Ba5Au2O8 (I4/mmm)

The starting structure is a calculated one, made by putting other elements into a structure from the Materials Project or the Crystallography Open Database and relaxing it with the learned potential PET-OMat.

How was it computed?
We optimised the atoms and lattice with plane-wave r2SCAN in our DFT code, keeping the symmetry. We then ran the hybrid HSE06 (VASP) on the result. For comparison we relaxed it with PBEsol (our DFT code) and the machine-learned potential MACE-MPA-0.

Computing times, on virtual CPUs of a shared Intel Xeon server
Method | k-points | One run
r2SCAN (our DFT code) | 4×4×4 | 1.7 min on 1 CPU
PBEsol (our DFT code) | 4×4×4 | 70 s on 1 CPU
r2SCAN+rVV10 (our DFT code) | 4×4×4 | 51 s on 1 CPU
HSE06 (VASP) | 2×2×2 | not given
HSE12s (VASP) | 2×2×2 | not given
HSE06+BSE (VASP) | 5×5×5 | not given
MACE-MPA-0 | n/a | under 1 s on 1 CPU
One run is the wall time to compute the 15-atom cell from scratch, at fixed geometry with those k-points, plus any analysis of its bands, orbitals and charges, which differs between methods. The time of a method with +BSE in its name includes its semilocal bands and screening, but not the run whose gap it borrows.

Where are the atoms?
The crystal is tetragonal, I4/mmm (No. 139), with a = 8.662 Å, c = 7.009 Å. Its sites are O 16n (0, 0.265, 0.235); Ba 2a (0, 0, 0), 8h (0.277, 0.277, 0); Au 4d (0, 1/2, 1/4). Au has 4 O at 2.04 Å.

What is known of its stability?
At 0 K, r2SCAN finds no imaginary vibration at the zone centre.

What does the calculation predict?
Band gap (eV): r2SCAN gives 1.67, HSE06 gives 2.87, PBEsol gives 1.28
Formation energy (eV/atom): r2SCAN gives −2.122, PBEsol gives −2.004, MACE-MPA-0 gives −2.007
Volume per atom (Å³): r2SCAN gives 17.53, PBEsol gives 17.00, MACE-MPA-0 gives 18.41
Bulk modulus (GPa): PBEsol gives 90, MACE-MPA-0 gives 70
Harmonic-mean electron mass (m_e): r2SCAN gives 0.565, PBEsol gives 0.541
Harmonic-mean hole mass (m_e): r2SCAN gives 1.94, PBEsol gives 1.70
Shear modulus (GPa): PBEsol gives 35, MACE-MPA-0 gives 23
Highest TO phonon at Γ (cm⁻¹): r2SCAN gives 558, PBEsol gives 557, MACE-MPA-0 gives 509

In r2SCAN the gap is direct; the valence edge is mainly O p. Excitons were added by the Bethe-Salpeter equation (HSE06+BSE, in VASP), on r2SCAN bands moved rigidly to the gap of HSE06. In tests, such excitons' binding energies lay 10 to 90% above those of published calculations. The ions are held still. In a polar crystal their screening weakens the real binding, at times severalfold if it is well under 1 eV. In HSE06+BSE, the lowest direct exciton's binding energy is 1.03 eV. The binding energy counts from the smallest direct gap, and that exciton is dark or weak.